Computed properties of Pt3PdSi2 (C222)

The starting structure is that of Pt2Si (I4/mmm), with 1/4 of the Pt replaced by Pd in one ordered arrangement.

Structure relaxed by PBE in the program VASP. Relaxed separately: the machine-learned potential PET-OMat-S.

Computing times, on virtual CPUs of a shared server
Method | k-points | One run
PBE (VASP) | 10×10×7 | 91 s on 1 CPU
r2SCAN (VASP) | 10×10×7 | 3.1 min on 2 CPUs
PET-OMat-S | n/a | under 1 s on 1 CPU
One run is the wall time to compute the 6-atom cell from scratch, at fixed geometry with those k-points, plus any analysis of its bands, orbitals and charges, which differs between methods.

The density of states is a broadened average over interpolated bands, and can be 20% or more from the value at the Fermi level itself. PBE: This metal's shear constants change too much with the k-mesh or smearing to give. The k-mesh alone can make changes of about 3% in the density of states, so its trend here is hardly resolved.

The crystal is orthorhombic, C222 (No. 21), with a = 5.619 Å, b = 6.002 Å, c = 5.609 Å. Its sites are Si 4k (1/4, 3/4, 0.248); Pd 2c (0, 1/2, 1/2); Pt 2b (0, 1/2, 0), 2a (0, 0, 0), 2d (0, 0, 1/2).

Formation energy (eV/atom): PBE gives −0.704, PET-OMat-S gives −0.701
Bulk modulus (GPa): PBE gives 194, PET-OMat-S gives 186
Density of states within 0.4 eV of E_F (states/eV per atom): PBE gives 0.31

At 0 K, PBE finds no imaginary vibration at the zone centre.